Relaxed structures: Ti

Films of Ti with (10-10) faces were cut to different thicknesses. Each has the bulk's composition, and bare surfaces. The in-plane lattice was held at the bulk's, and all atoms relaxed.

The (10-10) surface of Ti (P6/mmm), 5.1 Å film, relaxed in LDA (Quantum ESPRESSO):
4
Lattice="4.4519 0 0 0 2.7709 0 0 0 16.8555" pbc="T T F"
Ti 2.226 0 6.836
Ti 0 1.385 7.596
Ti 2.226 1.385 9.26
Ti 0 0 10.02

The (10-10) surface of Ti (P6/mmm), 9.0 Å film, relaxed in LDA (Quantum ESPRESSO):
7
Lattice="4.4519 0 0 0 2.7709 0 0 0 20.7109" pbc="T T F"
Ti 2.226 0 6.641
Ti 0 1.385 7.812
Ti 2.226 1.385 8.985
Ti 0 0 10.355
Ti 2.226 1.385 11.726
Ti 0 1.385 12.899
Ti 2.226 0 14.07

The (10-10) surface of Ti (P6/mmm), 12.9 Å film, relaxed in LDA (Quantum ESPRESSO):
10
Lattice="4.4519 0 0 0 2.7709 0 0 0 24.5664" pbc="T T F"
Ti 2.226 0 6.651
Ti 0 1.385 7.775
Ti 2.226 1.385 9.001
Ti 0 0 10.377
Ti 2.226 1.385 11.662
Ti 0 1.385 12.905
Ti 2.226 0 14.189
Ti 0 1.385 15.566
Ti 2.226 1.385 16.792
Ti 0 0 17.916

The (10-10) surface of Ti (P6/mmm), 16.7 Å film, relaxed in LDA (Quantum ESPRESSO):
13
Lattice="4.4519 0 0 0 2.7709 0 0 0 28.4218" pbc="T T F"
Ti 2.226 0 6.651
Ti 0 1.385 7.763
Ti 2.226 1.385 9.002
Ti 0 0 10.375
Ti 2.226 1.385 11.645
Ti 0 1.385 12.907
Ti 2.226 0 14.211
Ti 0 1.385 15.515
Ti 2.226 1.385 16.777
Ti 0 0 18.047
Ti 2.226 1.385 19.42
Ti 0 1.385 20.659
Ti 2.226 0 21.771
